Relaxed structures: IrCuAl4

Films of IrCuAl4 with (100) faces were cut to different thicknesses. Each has the bulk's composition, and bare surfaces. The in-plane lattice was held at the bulk's, and all atoms relaxed.

The (100) surface of IrCuAl4 (I422), 6.1 Å film, relaxed in PBE (VASP):
12
Lattice="6.075 0 0 0 5.008 0 0 0 17.9933" pbc="T T F"
Al 4.999 1.704 6.462
Al 1.076 3.304 6.462
Cu 3.038 0 7.268
Ir 3.038 2.504 7.688
Al 0.983 1.248 8.4
Al 5.092 3.76 8.4
Al 4.021 1.256 9.594
Al 2.055 3.752 9.594
Ir 0 0 10.306
Cu 0 2.504 10.725
Al 1.962 0.8 11.531
Al 4.113 4.208 11.531

The (100) surface of IrCuAl4 (I422), 9.1 Å film, relaxed in PBE (VASP):
18
Lattice="6.075 0 0 0 5.008 0 0 0 21.0339" pbc="T T F"
Al 5.006 1.682 6.548
Al 1.069 3.326 6.548
Cu 3.038 0 7.344
Ir 3.038 2.504 7.748
Al 0.977 1.215 8.436
Al 5.098 3.793 8.436
Al 4.031 1.154 9.579
Al 2.044 3.854 9.579
Ir 0 0 10.517
Cu 0 2.504 10.517
Al 2.044 1.154 11.455
Al 4.031 3.854 11.455
Al 5.098 1.215 12.598
Al 0.977 3.793 12.598
Ir 3.038 2.504 13.286
Cu 3.038 0 13.69
Al 1.069 1.682 14.486
Al 5.006 3.326 14.486

The (100) surface of IrCuAl4 (I422), 12.2 Å film, relaxed in PBE (VASP):
24
Lattice="6.075 0 0 0 5.008 0 0 0 24.0745" pbc="T T F"
Al 5.038 1.623 6.595
Al 1.037 3.385 6.595
Cu 3.038 0 7.37
Ir 3.038 2.504 7.7
Al 0.994 1.191 8.452
Al 5.081 3.817 8.452
Al 4.02 1.229 9.612
Al 2.056 3.779 9.612
Ir 0 0 10.53
Cu 0 2.504 10.528
Al 2.04 1.234 11.501
Al 4.035 3.774 11.501
Al 5.077 1.27 12.573
Al 0.998 3.738 12.573
Cu 3.038 0 13.546
Ir 3.038 2.504 13.545
Al 0.982 1.275 14.463
Al 5.093 3.733 14.463
Al 4.031 1.313 15.623
Al 2.044 3.695 15.623
Ir 0 0 16.375
Cu 0 2.504 16.705
Al 2.001 0.881 17.48
Al 4.074 4.127 17.48
